Relaxed structures: In7AlP2Sb6

In In7AlP2Sb6, one In atom in 14 (site 3 of 7) was replaced by Mg, Ti or Hf. All runs used one cell of 32 atoms, in which the atoms and the lattice relaxed.

In7AlP2Sb6 (Pm), relaxed in r2SCAN:
{"group": "Pm", "cell": {"a": 8.971, "b": 4.488, "c": 12.694, "beta": 90.18}, "sites": [["Al", "1a", 0.0181, 0, 0.0073], ["In", "1a", 0.4847, 0, 0.0062], ["In", "1a", 0.516, 0, 0.5058], ["In", "1a", 0.9848, 0, 0.507], ["In", "1b", 0.2434, 0.5, 0.2337], ["In", "1b", 0.2454, 0.5, 0.7537], ["In", "1b", 0.7508, 0.5, 0.2458], ["In", "1b", 0.7556, 0.5, 0.7421], ["P", "1a", 0.2392, 0, 0.119], ["P", "1a", 0.7519, 0, 0.6281], ["Sb", "1a", 0.25, 0, 0.6248], ["Sb", "1a", 0.7608, 0, 0.1165], ["Sb", "1b", 0.0011, 0.5, 0.8886], ["Sb", "1b", 0.4973, 0.5, 0.3711], ["Sb", "1b", 0.5017, 0.5, 0.875], ["Sb", "1b", 0.9992, 0.5, 0.3754]]}

In7AlP2Sb6 (Pm), relaxed in PBEsol:
{"group": "Pm", "cell": {"a": 8.925, "b": 4.465, "c": 12.619, "beta": 90.17}, "sites": [["Al", "1a", 0.0185, 0, 0.0073], ["In", "1a", 0.4841, 0, 0.0063], ["In", "1a", 0.5163, 0, 0.5059], ["In", "1a", 0.9843, 0, 0.5071], ["In", "1b", 0.2437, 0.5, 0.2338], ["In", "1b", 0.2452, 0.5, 0.7535], ["In", "1b", 0.7509, 0.5, 0.2456], ["In", "1b", 0.7555, 0.5, 0.7419], ["P", "1a", 0.2398, 0, 0.1197], ["P", "1a", 0.7517, 0, 0.6284], ["Sb", "1a", 0.25, 0, 0.6244], ["Sb", "1a", 0.7604, 0, 0.116], ["Sb", "1b", 0.0007, 0.5, 0.8884], ["Sb", "1b", 0.4975, 0.5, 0.3712], ["Sb", "1b", 0.5017, 0.5, 0.8749], ["Sb", "1b", 0.9994, 0.5, 0.3754]]}

In7AlP2Sb6 (Pm), relaxed in r2SCAN+D3(BJ):
{"group": "Pm", "cell": {"a": 8.926, "b": 4.464, "c": 12.627, "beta": 90.18}, "sites": [["Al", "1b", 0.0183, 0.5, 0.0071], ["In", "1a", 0.2432, 0, 0.2336], ["In", "1a", 0.2452, 0, 0.7537], ["In", "1a", 0.7506, 0, 0.2458], ["In", "1a", 0.7555, 0, 0.7421], ["In", "1b", 0.4846, 0.5, 0.0065], ["In", "1b", 0.5165, 0.5, 0.5058], ["In", "1b", 0.9849, 0.5, 0.5072], ["P", "1b", 0.2391, 0.5, 0.1192], ["P", "1b", 0.752, 0.5, 0.6284], ["Sb", "1a", 0.0007, 0, 0.8886], ["Sb", "1a", 0.4969, 0, 0.371], ["Sb", "1a", 0.5018, 0, 0.875], ["Sb", "1a", 0.9993, 0, 0.3754], ["Sb", "1b", 0.2504, 0.5, 0.6246], ["Sb", "1b", 0.761, 0.5, 0.1162]]}

Mg substituting for In (site 3 of 7) in In7AlP2Sb6 (Pm), 1 in 14, relaxed in r2SCAN:
32
Lattice="0 -8.846 0 8.988 -4.423 0.0109 0.0154 4.423 12.7682" pbc="T T T"
In 4.647 -8.846 0.086
Al 8.818 -8.846 0.11
In 4.641 -4.423 0.089
Al 8.822 -4.423 0.117
Sb 2.161 -8.846 1.479
P 6.846 -8.846 1.525
Sb 2.156 -4.423 1.475
P 6.845 -4.423 1.519
In 6.797 -11.067 3.001
In 6.797 -6.625 3.001
In 2.295 -6.629 3.18
In 2.295 -2.217 3.18
Sb 4.562 -6.716 4.75
Sb 4.562 -2.13 4.75
Sb 0.027 -6.638 4.774
Sb 0.027 -2.208 4.774
In 4.351 -4.423 6.406
In 0.152 -4.423 6.503
In 0.119 0 6.512
Mg 4.25 0 6.57
Sb 6.715 -8.846 7.892
P 2.258 -4.423 8.008
Sb 6.71 -4.423 7.976
P 2.182 0 8.052
In 2.186 -2.2 9.476
In 2.186 2.2 9.476
In 6.818 -6.68 9.623
In 6.818 -2.166 9.623
Sb 4.498 -6.636 11.143
Sb 4.498 -2.21 11.143
Sb 8.994 -6.64 11.357
Sb 8.994 -2.206 11.357

Mg substituting for In (site 3 of 7) in In7AlP2Sb6 (Pm), 1 in 14, relaxed in PBEsol:
32
Lattice="0 -8.7995 0 8.9497 -4.3997 0.0122 0.0173 4.3997 12.6875" pbc="T T T"
In 4.633 -8.799 0.082
Al 8.773 -8.799 0.116
In 4.623 -4.4 0.086
Al 8.774 -4.4 0.128
Sb 2.155 -8.799 1.464
P 6.806 -8.799 1.525
Sb 2.148 -4.4 1.464
P 6.801 -4.4 1.522
In 6.774 -11.008 2.982
In 6.774 -6.591 2.982
In 2.309 -6.596 3.16
In 2.309 -2.204 3.16
Sb 4.559 -6.694 4.734
Sb 0.038 -6.604 4.736
Sb 0.038 -2.195 4.736
Sb 4.559 -2.106 4.734
In 4.322 -4.4 6.359
In 0.161 -4.4 6.454
In 0.106 0 6.468
Mg 4.196 0 6.552
Sb 6.681 -8.799 7.819
Sb 6.668 -4.4 7.924
P 2.247 -4.4 7.958
P 2.142 0 8.019
In 2.174 -2.196 9.418
In 2.174 2.196 9.418
In 6.802 -6.652 9.556
In 6.802 -2.147 9.556
Sb 4.484 -6.602 11.064
Sb 4.484 -2.198 11.064
Sb 8.961 -6.607 11.292
Sb 8.961 -2.192 11.292

Mg substituting for In (site 3 of 7) in In7AlP2Sb6 (Pm), 1 in 14, relaxed in r2SCAN+D3(BJ):
32
Lattice="0 -8.7793 0 8.9406 -4.3897 0.0042 0.0058 4.3897 12.7273" pbc="T T T"
In 4.622 -8.779 0.085
Al 8.772 -8.779 0.104
In 4.614 -4.39 0.088
Al 8.775 -4.39 0.112
Sb 2.15 -8.779 1.467
P 6.809 -8.779 1.514
Sb 2.144 -4.39 1.467
P 6.807 -4.39 1.51
In 6.761 -10.983 2.984
In 6.761 -6.576 2.984
In 2.284 -6.581 3.172
In 2.284 -2.199 3.172
Sb 4.543 -6.672 4.733
Sb 4.543 -2.107 4.733
Sb 0.025 -6.588 4.755
Sb 0.025 -2.191 4.755
In 4.318 -4.39 6.382
In 0.144 -4.39 6.483
In 0.108 0 6.493
Mg 4.212 0 6.553
Sb 6.669 -8.779 7.852
Sb 6.666 -4.39 7.941
P 2.239 -4.39 7.981
P 2.159 0 8.028
In 2.166 -2.186 9.445
In 2.166 2.186 9.445
In 6.774 -6.632 9.589
In 6.774 -2.147 9.589
Sb 4.465 -6.586 11.101
Sb 4.465 -2.193 11.101
Sb 8.942 -6.591 11.313
Sb 8.942 -2.189 11.313

Ti substituting for In (site 3 of 7) in In7AlP2Sb6 (Pm), 1 in 14, spin-polarized, relaxed in r2SCAN:
32
Lattice="0 -8.932 0 8.9393 -4.466 -0.0023 -0.003 4.466 12.6964" pbc="T T T"
In 4.622 -8.932 0.077
Al 8.771 -8.932 0.087
In 4.612 -4.466 0.068
Al 8.777 -4.466 0.103
Sb 2.151 -8.932 1.476
P 6.811 -8.932 1.519
Sb 2.151 -4.466 1.476
P 6.801 -4.466 1.518
In 6.775 -11.169 2.977
In 6.775 -6.695 2.977
In 2.27 -6.699 3.127
In 2.27 -2.233 3.127
Sb 4.528 -6.806 4.76
Sb 0.035 -6.699 4.763
Sb 0.035 -2.233 4.763
Sb 4.528 -2.126 4.76
In 0.123 -4.466 6.44
In 4.321 -4.466 6.395
In 0.141 0 6.439
Ti 4.182 0 6.482
Sb 6.584 -8.932 7.8
Sb 6.705 -4.466 7.925
P 2.211 -4.466 7.975
P 2.225 0 8.008
In 2.176 -6.686 9.444
In 2.176 -2.246 9.444
In 6.738 -6.741 9.519
In 6.738 -2.191 9.519
Sb 4.469 -6.695 11.101
Sb 4.469 -2.237 11.101
Sb 8.907 -6.709 11.273
Sb 8.907 -2.222 11.273

Ti substituting for In (site 3 of 7) in In7AlP2Sb6 (Pm), 1 in 14, spin-polarized, relaxed in PBEsol:
32
Lattice="0 -8.8892 0 8.8952 -4.4446 -0.0061 -0.0084 4.4446 12.5913" pbc="T T T"
In 4.611 -8.889 0.062
Al 8.726 -8.889 0.083
In 4.587 -4.445 0.078
Al 8.727 -4.445 0.104
Sb 2.152 -8.889 1.452
P 6.77 -8.889 1.509
Sb 2.144 -4.445 1.482
P 6.755 -4.445 1.52
In 6.726 -11.11 2.946
In 6.726 -6.669 2.946
In 2.263 -6.68 3.113
In 2.263 -2.209 3.113
Sb 0.023 -6.674 4.721
Sb 0.023 -2.215 4.721
Sb 4.509 -6.821 4.753
Sb 4.509 -2.068 4.753
In 4.289 -4.445 6.313
In 0.149 -4.445 6.371
In 0.127 0 6.396
Ti 4.168 0 6.465
Sb 6.553 -8.889 7.685
P 2.207 -4.445 7.908
Sb 6.653 -4.445 7.855
P 2.21 0 7.926
In 2.164 -6.654 9.346
In 2.164 -2.235 9.346
In 6.697 -6.714 9.432
In 6.697 -2.175 9.432
Sb 4.438 -6.672 11.004
Sb 4.438 -2.217 11.004
Sb 8.866 -6.68 11.169
Sb 8.866 -2.209 11.169

Ti substituting for In (site 3 of 7) in In7AlP2Sb6 (Pm), 1 in 14, spin-polarized, relaxed in r2SCAN+D3(BJ):
32
Lattice="0 -8.8832 0 8.8923 -4.4416 -0.0037 -0.0051 4.4416 12.6311" pbc="T T T"
In 4.601 -8.883 0.077
Al 8.72 -8.883 0.085
In 4.59 -4.442 0.067
Al 8.728 -4.442 0.102
Sb 2.14 -8.883 1.462
P 6.774 -8.883 1.517
Sb 2.137 -4.442 1.461
P 6.763 -4.442 1.514
In 6.74 -11.11 2.963
In 6.74 -6.657 2.963
In 2.265 -6.661 3.106
In 2.265 -2.222 3.106
Sb 4.508 -6.768 4.736
Sb 0.039 -6.663 4.736
Sb 0.039 -2.221 4.736
Sb 4.508 -2.115 4.736
In 0.122 -4.442 6.407
In 4.292 -4.442 6.364
In 0.141 0 6.407
Ti 4.144 0 6.447
Sb 6.542 -8.883 7.744
P 2.196 -4.442 7.94
Sb 6.667 -4.442 7.88
P 2.204 0 7.98
In 2.16 -6.649 9.401
In 2.16 -2.235 9.401
In 6.706 -6.709 9.461
In 6.706 -2.174 9.461
Sb 4.448 -6.658 11.04
Sb 4.448 -2.225 11.04
Sb 8.857 -6.673 11.217
Sb 8.857 -2.21 11.217

Hf substituting for In (site 3 of 7) in In7AlP2Sb6 (Pm), 1 in 14, relaxed in r2SCAN:
32
Lattice="0 -9.0292 0 8.9598 -4.5146 -0.0005 -0.0006 4.5146 12.6627" pbc="T T T"
In 4.636 -9.029 0.068
Al 8.817 -9.029 0.085
In 4.627 -4.515 0.083
Al 8.806 -4.515 0.091
Sb 2.161 -9.029 1.48
P 6.837 -9.029 1.492
Sb 2.166 -4.515 1.511
P 6.828 -4.515 1.507
In 6.795 -11.281 2.9
In 6.795 -6.778 2.9
In 2.229 -6.786 3.134
In 2.229 -2.243 3.134
Sb 4.545 -6.868 4.726
Sb 4.545 -2.162 4.726
Sb 8.945 -11.291 4.759
Sb 8.945 -6.767 4.759
In 0.156 -4.515 6.397
In 4.334 -4.515 6.355
In 0.111 0 6.419
Hf 4.25 0 6.49
Sb 6.687 -9.029 7.871
P 2.229 -4.515 7.94
Sb 6.706 -4.515 7.919
P 2.205 0 7.986
In 2.189 -6.734 9.379
In 2.189 -2.295 9.379
In 6.744 -6.768 9.55
In 6.744 -2.261 9.55
Sb 4.45 -6.777 11.092
Sb 4.45 -2.253 11.092
Sb 0 -2.265 11.247
Sb 0 2.265 11.247

Hf substituting for In (site 3 of 7) in In7AlP2Sb6 (Pm), 1 in 14, relaxed in PBEsol:
32
Lattice="0 -8.9773 0 8.9095 -4.4886 -0.0102 -0.0143 4.4886 12.5821" pbc="T T T"
In 4.619 -8.977 0.057
Al 8.764 -8.977 0.074
In 4.601 -4.489 0.08
Al 8.75 -4.489 0.086
Sb 2.157 -8.977 1.46
P 6.794 -8.977 1.484
Sb 2.156 -4.489 1.501
P 6.781 -4.489 1.501
In 6.758 -11.216 2.873
In 6.758 -6.739 2.873
In 2.226 -6.752 3.114
In 2.226 -2.226 3.114
Sb 8.896 -11.231 4.718
Sb 4.533 -6.842 4.701
Sb 8.896 -6.724 4.718
Sb 4.533 -2.135 4.701
In 4.293 -4.489 6.302
In 0.157 -4.489 6.35
In 0.102 0 6.386
Hf 4.189 0 6.456
Sb 6.63 -8.977 7.779
P 2.211 -4.489 7.89
Sb 6.651 -4.489 7.857
P 2.165 0 7.96
In 2.162 -6.693 9.316
In 2.162 -2.284 9.316
In 6.692 -6.738 9.471
In 6.692 -2.239 9.471
Sb 4.412 -6.74 11.014
Sb 4.412 -2.237 11.014
Sb -0.012 -2.256 11.174
Sb -0.012 2.256 11.174

Hf substituting for In (site 3 of 7) in In7AlP2Sb6 (Pm), 1 in 14, relaxed in r2SCAN+D3(BJ):
32
Lattice="0 -8.9823 0 8.9145 -4.4912 -0.0017 -0.0023 4.4912 12.5912" pbc="T T T"
In 4.615 -8.982 0.068
Al 8.774 -8.982 0.082
In 4.603 -4.491 0.086
Al 8.76 -4.491 0.088
Sb 2.15 -8.982 1.467
P 6.804 -8.982 1.484
Sb 2.154 -4.491 1.503
P 6.794 -4.491 1.499
In 6.761 -11.222 2.88
In 6.761 -6.742 2.88
In 2.221 -6.753 3.117
In 2.221 -2.229 3.117
Sb 8.898 -11.234 4.731
Sb 4.529 -6.836 4.697
Sb 8.898 -6.731 4.731
Sb 4.529 -2.146 4.697
In 4.309 -4.491 6.31
In 0.157 -4.491 6.359
In 0.106 0 6.386
Hf 4.22 0 6.46
Sb 6.654 -8.982 7.821
P 2.22 -4.491 7.894
Sb 6.664 -4.491 7.872
P 2.181 0 7.953
In 2.175 -6.698 9.325
In 2.175 -2.285 9.325
In 6.708 -6.734 9.494
In 6.708 -2.248 9.494
Sb 4.424 -6.743 11.029
Sb 4.424 -2.24 11.029
Sb 0.001 -2.254 11.184
Sb 0.001 2.254 11.184
